Relaxed structures: LiS2O2Cl

In LiS2O2Cl, every S atom was replaced by Se or Te. Each began in the structure of LiS2O2Cl, and the atoms and the lattice relaxed within its symmetry.

LiS2O2Cl (Imm2), relaxed in PBE+D3(BJ) (VASP):
{"group": "Imm2", "cell": {"a": 5.225, "b": 8.502, "c": 5.591}, "sites": [["Cl", "2a", 0, 0, 0.4812], ["Li", "2a", 0, 0, 0.0154], ["O", "4c", 0.2263, 0, 0.3167], ["S", "4d", 0, 0.1914, 0.685]]}

LiSe2O2Cl (Imm2), held on the lattice of LiS2O2Cl, relaxed in PBE+D3(BJ) (VASP):
{"group": "Imm2", "cell": {"a": 5.226, "b": 8.501, "c": 5.591}, "sites": [["Cl", "2a", 0, 0, 0.4768], ["Li", "2a", 0, 0, 0.0169], ["O", "4c", 0.229, 0, 0.3079], ["Se", "4d", 0, 0.2135, 0.6953]]}
